Computed properties of Cs4HgCdTe2 (R-3m)

The starting structure is that of Cs2HgTe (Fm-3m), with half of the Hg replaced by Cd in one ordered arrangement.

How was it computed?
PBE: plane-wave DFT (VASP), gave the structure
HSE06@PBE: hybrid DFT (GPAW), at the PBE geometry
PET-OMAD-S: machine-learned potential, relaxed for itself
r2SCAN+rVV10: meta-GGA DFT (VASP), at the PBE geometry

Computing times, on virtual CPUs of a shared server
Method | k-points | One run
PBE (VASP) | 4×4×4 | not given
r2SCAN+rVV10 (VASP) | 4×4×4 | not given
HSE06@PBE (GPAW) | 3×3×3 | 5.8 min on 4 CPUs
PET-OMAD-S | n/a | under 1 s on 1 CPU
One run is the wall time to compute the 8-atom cell from scratch, at fixed geometry with those k-points, plus any analysis of its bands, orbitals and charges, which differs between methods.

The HSE06@PBE k-mesh misses a band edge, which was reached by a step of 0.36 eV along the PBE bands. Spin-orbit coupling is left out of the properties listed below, though the crystal holds Hg and Te. In PBE, the conduction edge lies off the points of symmetry and was only roughly located, which at times puts the electron mass 10% or more off.

Where are the atoms?
The crystal is trigonal (R-3m). Its primitive cell in extended XYZ format, in Å:
8
Lattice="-3.2294 5.5935 0 -3.2294 -5.5935 0 3.2294 -1.8645 10.5457" pbc="T T T"
Cd 0 -3.729 5.273
Te 0 0 7.905
Te -3.229 -1.864 2.641
Cs -3.229 1.865 1.307
Cs 0 -3.729 9.239
Cs -3.229 -1.864 6.603
Cs 0 0 3.943
Hg 0 0 0

What does the calculation predict?
Band gap (eV): PBE gives 1.69, HSE06@PBE gives 2.27, r2SCAN+rVV10 gives 1.94
Formation energy (eV/atom): PBE gives −0.713, PET-OMAD-S gives −0.664
Volume per atom (Å³): PBE gives 47.62, PET-OMAD-S gives 42.45
Bulk modulus (GPa): PET-OMAD-S gives 13
Harmonic-mean electron mass (m_e): PBE gives 0.334

In PBE the gap is indirect; the valence edge is mainly Te p.

What is known of its stability?
At 0 K, PET-OMAD-S finds a vibration that is very soft or unstable.